Relaxed structures: Cs5RbCl6

In Cs5RbCl6, one Cl atom in 18 (site 3 of 3) was replaced by O, S or I. All runs used one cell of 36 atoms, in which the atoms and the lattice relaxed.

O substituting for Cl (site 3 of 3) in Cs5RbCl6 (P-3m1), 1 in 18, spin-polarized, relaxed in PBEsol:
{"group": "P31m", "cell": {"a": 8.336, "c": 23.475}, "sites": [["Cl", "1a", 0, 0, 0.9244], ["Cl", "2b", "1/3", "2/3", 0.4151], ["Cl", "2b", "1/3", "2/3", 0.9245], ["Cl", "3c", 0, 0.3326, 0.7521], ["Cl", "3c", 0, 0.3373, 0.2505], ["Cl", "3c", 0, 0.6627, 0.5797], ["Cl", "3c", 0, 0.6674, 0.0782], ["Cs", "1a", 0, 0, 0.1639], ["Cs", "1a", 0, 0, 0.6663], ["Cs", "2b", "1/3", "2/3", 0.1645], ["Cs", "2b", "1/3", "2/3", 0.6657], ["Cs", "3c", 0, 0.3145, 0.4933], ["Cs", "3c", 0, 0.6664, 0.8383], ["Cs", "3c", 0, 0.6854, 0.3369], ["O", "1a", 0, 0, 0.4152], ["Rb", "3c", 0, 0.3335, 0.0013]]}

S substituting for Cl (site 3 of 3) in Cs5RbCl6 (P-3m1), 1 in 18, spin-polarized, relaxed in PBEsol:
{"group": "P31m", "cell": {"a": 8.364, "c": 23.819}, "sites": [["Cl", "1a", 0, 0, 0.9243], ["Cl", "2b", "1/3", "2/3", 0.4151], ["Cl", "2b", "1/3", "2/3", 0.9243], ["Cl", "3c", 0, 0.3332, 0.7552], ["Cl", "3c", 0, 0.3336, 0.2442], ["Cl", "3c", 0, 0.6664, 0.586], ["Cl", "3c", 0, 0.6668, 0.0751], ["Cs", "1a", 0, 0, 0.16], ["Cs", "1a", 0, 0, 0.6703], ["Cs", "2b", "1/3", "2/3", 0.1595], ["Cs", "2b", "1/3", "2/3", 0.6708], ["Cs", "3c", 0, 0.3362, 0.5014], ["Cs", "3c", 0, 0.6637, 0.3288], ["Cs", "3c", 0, 0.6667, 0.8398], ["Rb", "3c", 0, 0.3333, 0.9997], ["S", "1a", 0, 0, 0.415]]}

I substituting for Cl (site 3 of 3) in Cs5RbCl6 (P-3m1), 1 in 18, relaxed in PBEsol:
{"group": "P31m", "cell": {"a": 8.421, "c": 23.863}, "sites": [["Cl", "1a", 0, 0, 0.9244], ["Cl", "2b", "1/3", "2/3", 0.4151], ["Cl", "2b", "1/3", "2/3", 0.9243], ["Cl", "3c", 0, 0.3278, 0.2409], ["Cl", "3c", 0, 0.3346, 0.7569], ["Cl", "3c", 0, 0.6654, 0.0735], ["Cl", "3c", 0, 0.6722, 0.5893], ["Cs", "1a", 0, 0, 0.1571], ["Cs", "1a", 0, 0, 0.6732], ["Cs", "2b", "1/3", "2/3", 0.1572], ["Cs", "2b", "1/3", "2/3", 0.6731], ["Cs", "3c", 0, 0.3524, 0.5052], ["Cs", "3c", 0, 0.6476, 0.325], ["Cs", "3c", 0, 0.667, 0.8406], ["I", "1a", 0, 0, 0.4151], ["Rb", "3c", 0, 0.3332, 0.9989]]}
